Relaxed structures: B6P5Sb

In B6P5Sb, one P atom in 10 (site 4 of 5) was replaced by S or Ge. All runs used one cell of 24 atoms, in which the atoms and the lattice relaxed.

B6P5Sb (Cm), relaxed in r2SCAN:
{"group": "Cm", "cell": {"a": 17.119, "b": 3.29, "c": 5.716, "beta": 109.4}, "sites": [["B", "2a", 0.0001, 0, 0.9986], ["B", "2a", 0.171, 0.5, 0.3139], ["B", "2a", 0.1748, 0, 0.868], ["B", "2a", 0.3318, 0, 0.6678], ["B", "2a", 0.3346, 0.5, 0.1649], ["B", "2a", 0.4884, 0, 0.4893], ["P", "2a", 0.1272, 0, 0.1248], ["P", "2a", 0.2933, 0.5, 0.4553], ["P", "2a", 0.2935, 0, 0.9648], ["P", "2a", 0.4549, 0.5, 0.2856], ["P", "2a", 0.4555, 0, 0.791], ["Sb", "2a", 0.1249, 0.5, 0.6261]]}

B6P5Sb (Cm), relaxed in r2SCAN+rVV10:
{"group": "Cm", "cell": {"a": 17.093, "b": 3.285, "c": 5.707, "beta": 109.4}, "sites": [["B", "2a", 0.0002, 0, 0.9987], ["B", "2a", 0.171, 0.5, 0.3138], ["B", "2a", 0.1748, 0, 0.868], ["B", "2a", 0.3317, 0, 0.6678], ["B", "2a", 0.3347, 0.5, 0.1648], ["B", "2a", 0.4883, 0, 0.4893], ["P", "2a", 0.1271, 0, 0.1248], ["P", "2a", 0.2933, 0.5, 0.4553], ["P", "2a", 0.2936, 0, 0.9648], ["P", "2a", 0.4549, 0.5, 0.2856], ["P", "2a", 0.4555, 0, 0.7911], ["Sb", "2a", 0.1249, 0.5, 0.626]]}

S substituting for P (site 4 of 5) in B6P5Sb (Cm), 1 in 10, relaxed in r2SCAN:
24
Lattice="0.0017 6.5881 -0.0007 1.9077 -3.293 -5.418 -8.5115 -1.6492 0.0275" pbc="T T T"
P -4.667 -1.648 -4.716
P -4.685 1.647 -4.724
B -1.226 0.043 -4.48
B -1.231 3.252 -4.482
P 0.611 -0.004 -3.865
P 0.602 3.299 -3.869
B -4.296 -3.297 -3.706
B -4.294 0.002 -3.709
P -2.486 -0.007 -2.939
P -2.486 3.301 -2.94
B 0.769 -1.652 -2.763
B 0.761 1.653 -2.77
Sb -5.659 -0.002 -2.008
Sb -5.658 3.293 -2.007
B -2.193 1.648 -1.862
B -2.239 -1.648 -1.79
P -0.353 1.647 -1.129
P -0.361 4.941 -1.133
B -5.269 1.646 -0.688
B -5.296 4.94 -0.695
S -3.441 1.645 -0.16
P -3.451 4.94 -0.187
B -0.007 -0.001 -0.012
B 0.003 3.295 -0.018

S substituting for P (site 4 of 5) in B6P5Sb (Cm), 1 in 10, relaxed in PBEsol:
24
Lattice="0.0021 6.5592 -0.0008 1.8975 -3.2783 -5.3941 -8.4683 -1.6426 0.027" pbc="T T T"
P -4.645 -1.641 -4.696
P -4.666 1.639 -4.702
B -1.219 0.034 -4.468
B -1.225 3.248 -4.471
P 0.613 -0.005 -3.85
P 0.602 3.286 -3.854
B -4.272 -3.283 -3.693
B -4.27 0.001 -3.695
P -2.471 -0.009 -2.923
P -2.47 3.288 -2.925
B 0.761 -1.645 -2.751
B 0.746 1.646 -2.76
Sb -5.635 -0.002 -2.003
Sb -5.629 3.278 -2
B -2.23 -1.641 -1.782
B -2.197 1.64 -1.833
P -0.354 1.64 -1.119
P -0.359 4.919 -1.126
B -5.233 1.637 -0.682
B -5.269 4.918 -0.69
S -3.414 1.637 -0.163
P -3.429 4.919 -0.188
B -0.005 -0.001 -0.01
B 0.007 3.281 -0.018

S substituting for P (site 4 of 5) in B6P5Sb (Cm), 1 in 10, relaxed in r2SCAN+rVV10:
24
Lattice="0.0019 6.5773 -0.0009 1.9039 -3.2874 -5.4096 -8.4965 -1.6468 0.027" pbc="T T T"
P -4.659 -1.645 -4.709
P -4.678 1.644 -4.717
B -1.224 0.042 -4.475
B -1.229 3.249 -4.477
P 0.611 -0.004 -3.859
P 0.602 3.294 -3.863
B -4.289 -3.292 -3.701
B -4.287 0.002 -3.704
P -2.482 -0.008 -2.934
P -2.481 3.296 -2.935
B 0.767 -1.649 -2.758
B 0.758 1.65 -2.766
Sb -5.65 -0.002 -2.006
Sb -5.648 3.287 -2.005
B -2.193 1.645 -1.854
B -2.236 -1.645 -1.787
P -0.353 1.644 -1.126
P -0.36 4.933 -1.131
B -5.258 1.643 -0.688
B -5.287 4.931 -0.695
S -3.432 1.642 -0.162
P -3.444 4.932 -0.188
B -0.006 -0.001 -0.012
B 0.004 3.29 -0.018

Ge substituting for P (site 4 of 5) in B6P5Sb (Cm), 1 in 10, relaxed in r2SCAN:
24
Lattice="-0.0013 6.5766 -0.001 1.919 -3.2878 -5.4225 -8.6257 -1.6425 0.0027" pbc="T T T"
P -4.796 -1.643 -4.74
P -4.76 1.645 -4.745
B -1.246 0.055 -4.489
B -1.238 3.239 -4.49
P 0.575 0.011 -3.872
P 0.593 3.275 -3.869
B -4.348 -3.289 -3.714
B -4.344 0.005 -3.715
P -2.507 0.012 -2.966
P -2.506 3.276 -2.965
B 0.766 -1.637 -2.776
B 0.813 1.637 -2.76
Sb -5.746 0 -2.038
Sb -5.774 3.293 -2.048
B -2.22 1.644 -1.856
B -2.258 -1.643 -1.808
P -0.361 1.644 -1.152
P -0.373 4.932 -1.136
B -5.435 1.654 -0.699
B -5.339 4.933 -0.69
Ge -3.484 1.644 -0.204
P -3.483 4.931 -0.18
B -0.003 0.001 -0.014
B -0.024 3.286 0

Ge substituting for P (site 4 of 5) in B6P5Sb (Cm), 1 in 10, relaxed in PBEsol:
24
Lattice="-0.0017 6.5486 -0.0013 1.9124 -3.2737 -5.3996 -8.5928 -1.635 0.0035" pbc="T T T"
B 1.888 -0.002 -5.398
P -4.784 -1.636 -4.717
P -4.748 1.638 -4.724
B -1.24 0.058 -4.469
B -1.232 3.222 -4.47
P 0.575 0.012 -3.856
P 0.594 3.261 -3.854
B -4.329 -3.275 -3.7
B -4.325 0.005 -3.702
P -2.495 0.011 -2.953
P -2.494 3.263 -2.952
B 0.758 -1.63 -2.765
B 0.808 1.631 -2.748
Sb -5.724 0 -2.031
Sb -5.755 3.281 -2.043
B -2.209 1.637 -1.851
B -2.251 -1.636 -1.8
P -0.359 1.637 -1.145
P -0.373 4.91 -1.129
B -5.416 1.65 -0.693
B -5.319 4.912 -0.684
Ge -3.467 1.637 -0.202
P -3.467 4.91 -0.18
B -0.001 0.001 -0.012

Ge substituting for P (site 4 of 5) in B6P5Sb (Cm), 1 in 10, relaxed in r2SCAN+rVV10:
24
Lattice="-0.0013 6.5654 -0.0012 1.9163 -3.282 -5.4141 -8.6127 -1.6397 0.0029" pbc="T T T"
B 1.893 -0.001 -5.414
P -4.79 -1.64 -4.733
P -4.754 1.642 -4.738
B -1.244 0.055 -4.482
B -1.236 3.233 -4.484
P 0.575 0.011 -3.866
P 0.593 3.269 -3.864
B -4.341 -3.284 -3.708
B -4.337 0.005 -3.709
P -2.503 0.012 -2.961
P -2.502 3.271 -2.96
B 0.764 -1.634 -2.772
B 0.812 1.635 -2.755
Sb -5.737 0 -2.035
Sb -5.766 3.288 -2.046
B -2.217 1.642 -1.853
B -2.255 -1.641 -1.805
P -0.36 1.641 -1.15
P -0.373 4.923 -1.134
B -5.426 1.652 -0.697
B -5.331 4.924 -0.688
Ge -3.478 1.641 -0.204
P -3.477 4.922 -0.18
B -0.002 0.001 -0.013
